Zn2PF (P-6m2)

This crystal was modelled from Zn2PCl (P3m1; itself made from CdS by substitution) by replacing Cl by F.

Structure relaxed by r2SCAN+D3(BJ) in the program VASP. Relaxed separately: PBE+D3(BJ) (VASP).

Computing times, on virtual CPUs of a shared server
Method | k-points | One run
r2SCAN+D3(BJ) (VASP) | 11×11×6 | not given
r2SCAN+D3(BJ) (GPAW) | 11×11×6 | 2.6 min on 6 CPUs
PBE+D3(BJ) (VASP) | 11×11×6 | not given
One run is the wall time to compute the 4-atom cell from scratch, at fixed geometry with those k-points, plus any analysis of its bands, orbitals and charges, which differs between methods.

The cell's proportions changed by 42% as it relaxed. A machine-learned potential finds that this structure, once disturbed, distorts and gains at least 14 meV per atom. The density of states is a broadened average over interpolated bands, and can be 20% or more from the value at the Fermi level itself. The orbitals' densities at the program's own Fermi level add up to more than the r2SCAN+D3(BJ) density of states. Two such values in three are over 10% too low, and some by half. The formation energy's elemental references include orthorhombic P.

The crystal is hexagonal (P-6m2). Its primitive cell in JSON:
{"lattice_angstrom": [[-2.0176, 3.4946, 0.0], [-2.0176, -3.4946, 0.0], [0.0, 0.0, 4.6566]], "species": ["P", "F", "Zn", "Zn"], "fractional": [[0.0, 0.0, 0.9385], [0.6667, 0.3333, 0.4385], [0.0, 0.0, 0.4385], [0.6667, 0.3333, 0.9385]]}

Property | Method and value
Formation energy (eV/atom) | r2SCAN+D3(BJ) gives −0.997, PBE+D3(BJ) gives −0.830
Volume per atom (Å³) | r2SCAN+D3(BJ) gives 16.42, PBE+D3(BJ) gives 16.73
Density of states at E_F (states/eV per atom) | r2SCAN+D3(BJ) gives 0.04, PBE+D3(BJ) gives 0.09

It has no band gap in r2SCAN+D3(BJ), and the states at the Fermi level are mainly P p and Zn s.

At 0 K, local-orbital LDA in the program SIESTA finds it unstable, with imaginary vibration at the zone centre (down to 60i cm⁻¹).